Relaxed structures: CdTe

In CdTe, one Te atom in 16 was replaced by P, Cl or Sb. All runs used one cell of 32 atoms, in which the atoms and the lattice relaxed.

P substituting for Te in CdTe (F-43m), 1 in 16, relaxed in PBE (GPAW):
{"group": "I-43m", "cell": {"a": 13.09}, "sites": [["Cd", "8c", 0.1115, 0.1115, 0.1115], ["Cd", "24g", 0.1261, 0.1261, 0.6261], ["P", "2a", 0, 0, 0], ["Te", "6b", 0, 0, 0.5], ["Te", "24g", 0.0021, 0.2474, 0.2474]]}

Sb substituting for Te in CdTe (F-43m), 1 in 16, relaxed in PBE (GPAW):
{"group": "I-43m", "cell": {"a": 13.178}, "sites": [["Cd", "8c", 0.1217, 0.1217, 0.1217], ["Cd", "24g", 0.1248, 0.1248, 0.6259], ["Sb", "2a", 0, 0, 0], ["Te", "6b", 0, 0, 0.5], ["Te", "24g", 0.0008, 0.2502, 0.2502]]}
